Relaxed structures: Ru3Sb

One point defect at a time was put into Ru3Sb: Ru vacancy; Sb-on-Ru antisite; Ru-on-Sb antisite. The perfect cell has 32 atoms. Its lattice was held, and the atoms relaxed.

Ru3Sb (Pm-3m), relaxed in r2SCAN (VASP):
{"group": "Pm-3m", "cell": {"a": 3.923}, "sites": [["Ru", "3c", 0, 0.5, 0.5], ["Sb", "1a", 0, 0, 0]]}

A neutral Ru vacancy in Ru3Sb (Pm-3m), 32-atom cell, relaxed in r2SCAN (VASP):
{"group": "P4/mmm", "cell": {"a": 7.846, "c": 7.846}, "sites": [["Ru", "1b", 0, 0, 0.5], ["Ru", "1c", 0.5, 0.5, 0], ["Ru", "1d", 0.5, 0.5, 0.5], ["Ru", "2e", 0, 0.5, 0.5], ["Ru", "2f", 0, 0.5, 0], ["Ru", "8s", 0, 0.2508, 0.2499], ["Ru", "8t", 0.2521, 0.5, 0.2507], ["Sb", "4j", 0.248, 0.248, 0], ["Sb", "4k", 0.2501, 0.2501, 0.5]]}

A neutral Ru vacancy in Ru3Sb (Pm-3m), 32-atom cell, relaxed in PBEsol (VASP):
{"group": "P4/mmm", "cell": {"a": 7.805, "c": 7.805}, "sites": [["Ru", "1b", 0, 0, 0.5], ["Ru", "1c", 0.5, 0.5, 0], ["Ru", "1d", 0.5, 0.5, 0.5], ["Ru", "2e", 0, 0.5, 0.5], ["Ru", "2f", 0, 0.5, 0], ["Ru", "8s", 0, 0.2509, 0.2511], ["Ru", "8t", 0.2521, 0.5, 0.2497], ["Sb", "4j", 0.2463, 0.2463, 0], ["Sb", "4k", 0.2508, 0.2508, 0.5]]}

A neutral Sb-on-Ru antisite in Ru3Sb (Pm-3m), 32-atom cell, relaxed in r2SCAN (VASP):
{"group": "P4/mmm", "cell": {"a": 7.846, "c": 7.846}, "sites": [["Ru", "1b", 0, 0, 0.5], ["Ru", "1c", 0.5, 0.5, 0], ["Ru", "1d", 0.5, 0.5, 0.5], ["Ru", "2e", 0, 0.5, 0.5], ["Ru", "2f", 0, 0.5, 0], ["Ru", "8s", 0, 0.2498, 0.2454], ["Ru", "8t", 0.2528, 0.5, 0.2592], ["Sb", "1a", 0, 0, 0], ["Sb", "4j", 0.2669, 0.2669, 0], ["Sb", "4k", 0.2443, 0.2443, 0.5]]}

A neutral Sb-on-Ru antisite in Ru3Sb (Pm-3m), 32-atom cell, relaxed in PBEsol (VASP):
{"group": "P4/mmm", "cell": {"a": 7.805, "c": 7.805}, "sites": [["Ru", "1b", 0, 0, 0.5], ["Ru", "1c", 0.5, 0.5, 0], ["Ru", "1d", 0.5, 0.5, 0.5], ["Ru", "2e", 0, 0.5, 0.5], ["Ru", "2f", 0, 0.5, 0], ["Ru", "8s", 0, 0.2504, 0.2464], ["Ru", "8t", 0.2526, 0.5, 0.2585], ["Sb", "1a", 0, 0, 0], ["Sb", "4j", 0.2664, 0.2664, 0], ["Sb", "4k", 0.2451, 0.2451, 0.5]]}

A neutral Ru-on-Sb antisite in Ru3Sb (Pm-3m), 32-atom cell, relaxed in r2SCAN (VASP):
{"group": "Pm-3m", "cell": {"a": 7.846}, "sites": [["Ru", "1a", 0, 0, 0], ["Ru", "12i", 0, 0.2415, 0.2415], ["Ru", "12j", 0.2494, 0.2494, 0.5], ["Sb", "1b", 0.5, 0.5, 0.5], ["Sb", "3c", 0, 0.5, 0.5], ["Sb", "3d", 0, 0, 0.5]]}

A neutral Ru-on-Sb antisite in Ru3Sb (Pm-3m), 32-atom cell, relaxed in PBEsol (VASP):
{"group": "Pm-3m", "cell": {"a": 7.805}, "sites": [["Ru", "1a", 0, 0, 0], ["Ru", "12i", 0, 0.2416, 0.2416], ["Ru", "12j", 0.2494, 0.2494, 0.5], ["Sb", "1b", 0.5, 0.5, 0.5], ["Sb", "3c", 0, 0.5, 0.5], ["Sb", "3d", 0, 0, 0.5]]}
